Computed properties of RbNa2TcO4 (I-4)

RbNa2TcO4 was modelled from RbK2ReO4 (I-4) by replacing K by Na, then replacing Re by Tc.

HSE06: hybrid DFT (VASP), gave the structure
r2SCAN: meta-GGA DFT (VASP), relaxed for itself
PET-OMat-S: machine-learned potential, relaxed for itself
rSCAN: meta-GGA DFT (Quantum ESPRESSO), at the HSE06 geometry

Computing times, on virtual CPUs of a shared Intel Xeon server
Method | k-points | One run
HSE06 (VASP) | 3×3×3 | not given
r2SCAN (VASP) | 6×6×6 | not given
rSCAN (Quantum ESPRESSO) | 6×6×6 | 12 min on 6 CPUs
rMS-RPBEl (VASP) | 6×6×6 | not given
DD-r2SCANH (VASP) | 3×3×3 | not given
PET-OMat-S | n/a | under 1 s on 1 CPU
One run is the wall time to compute the 8-atom cell from scratch, at fixed geometry with those k-points, plus any analysis of its bands, orbitals and charges, which differs between methods. One run of DD-r2SCANH (VASP) leaves out the run for its permittivity. Semilocal runs correct the energies, forces and stresses of HSE06 (VASP) for a coarse k-mesh, and a single run's time leaves them out.

The HSE06 k-mesh is coarse, which can put its gap about 0.05 eV off.

Band gap (eV): HSE06 gives 2.30, r2SCAN gives 1.20, rSCAN gives 1.00
Formation energy (eV/atom): HSE06 gives −1.559, r2SCAN gives −1.708
Volume per atom (Å³): HSE06 gives 17.15, r2SCAN gives 16.77, PET-OMat-S gives 17.62
Bulk modulus (GPa): PET-OMat-S gives 38
Harmonic-mean electron mass (m_e): HSE06 gives 2.745, r2SCAN gives 2.942

In HSE06 the gap is indirect. The hybrid DD-r2SCANH in the program VASP disagrees on the band gap, giving 3.41 eV. PBEsol+DMFT in the program w2dynamics has no result, as its Monte Carlo chains stayed in different states.

At 0 K, PET-OMat-S finds no imaginary vibration in a supercell of 64 atoms.

{"space_group": "I-4 (No. 82)", "abc_angstrom": [5.614, 5.614, 8.709], "angles": [90, 90, 90], "sites": [["O", "8g", 0.2466, 0.3286, 0.1786], ["Na", "2b", 0, 0, 0.5], ["Na", "2d", 0.5, 0, 0.25], ["Rb", "2a", 0, 0, 0], ["Tc", "2c", 0, 0.5, 0.25]]}

Rb has 4 O at 2.78 Å; Na has 4 O at 2.32 to 2.41 Å; Tc has 4 O at 1.80 Å.